Relaxed structures: TiCo

In TiCo, one Ti atom in 16 was replaced by Sc, Mo or Bi. All runs used one cell of 32 atoms, in which the atoms and the lattice relaxed.

Sc substituting for Ti in TiCo (Pm-3m), 1 in 16, spin-polarized, relaxed in r2SCAN:
{"group": "Fm-3m", "cell": {"a": 11.993}, "sites": [["Co", "32f", 0.1247, 0.1247, 0.3753], ["Co", "32f", 0.128, 0.128, 0.128], ["Sc", "4a", 0, 0, 0], ["Ti", "4b", 0, 0, 0.5], ["Ti", "8c", 0.25, 0.25, 0.25], ["Ti", "24d", 0, 0.25, 0.25], ["Ti", "24e", 0, 0, 0.251]]}

Sc substituting for Ti in TiCo (Pm-3m), 1 in 16, spin-polarized, relaxed in PBEsol:
{"group": "Fm-3m", "cell": {"a": 11.797}, "sites": [["Co", "32f", 0.1243, 0.1243, 0.3757], ["Co", "32f", 0.1284, 0.1284, 0.1284], ["Sc", "4a", 0, 0, 0], ["Ti", "4b", 0, 0, 0.5], ["Ti", "8c", 0.25, 0.25, 0.25], ["Ti", "24d", 0, 0.25, 0.25], ["Ti", "24e", 0, 0, 0.2511]]}

Mo substituting for Ti in TiCo (Pm-3m), 1 in 16, spin-polarized, relaxed in r2SCAN:
{"group": "Fm-3m", "cell": {"a": 11.955}, "sites": [["Co", "32f", 0.125, 0.125, 0.375], ["Co", "32f", 0.1262, 0.1262, 0.1262], ["Mo", "4a", 0, 0, 0], ["Ti", "4b", 0, 0, 0.5], ["Ti", "8c", 0.25, 0.25, 0.25], ["Ti", "24d", 0, 0.25, 0.25], ["Ti", "24e", 0, 0, 0.2479]]}

Mo substituting for Ti in TiCo (Pm-3m), 1 in 16, spin-polarized, relaxed in PBEsol:
{"group": "Fm-3m", "cell": {"a": 11.724}, "sites": [["Co", "32f", 0.1229, 0.1229, 0.3771], ["Co", "32f", 0.1334, 0.1334, 0.1334], ["Mo", "4a", 0, 0, 0], ["Ti", "4b", 0, 0, 0.5], ["Ti", "8c", 0.25, 0.25, 0.25], ["Ti", "24d", 0, 0.25, 0.25], ["Ti", "24e", 0, 0, 0.2355]]}

Bi substituting for Ti in TiCo (Pm-3m), 1 in 16, spin-polarized, relaxed in r2SCAN:
{"group": "Fm-3m", "cell": {"a": 12.023}, "sites": [["Bi", "4a", 0, 0, 0], ["Co", "32f", 0.1245, 0.1245, 0.3755], ["Co", "32f", 0.1297, 0.1297, 0.1297], ["Ti", "4b", 0, 0, 0.5], ["Ti", "8c", 0.25, 0.25, 0.25], ["Ti", "24d", 0, 0.25, 0.25], ["Ti", "24e", 0, 0, 0.2513]]}

Bi substituting for Ti in TiCo (Pm-3m), 1 in 16, spin-polarized, relaxed in PBEsol:
{"group": "Fm-3m", "cell": {"a": 11.838}, "sites": [["Bi", "4a", 0, 0, 0], ["Co", "32f", 0.1237, 0.1237, 0.3763], ["Co", "32f", 0.1309, 0.1309, 0.1309], ["Ti", "4b", 0, 0, 0.5], ["Ti", "8c", 0.25, 0.25, 0.25], ["Ti", "24d", 0, 0.25, 0.25], ["Ti", "24e", 0, 0, 0.2522]]}
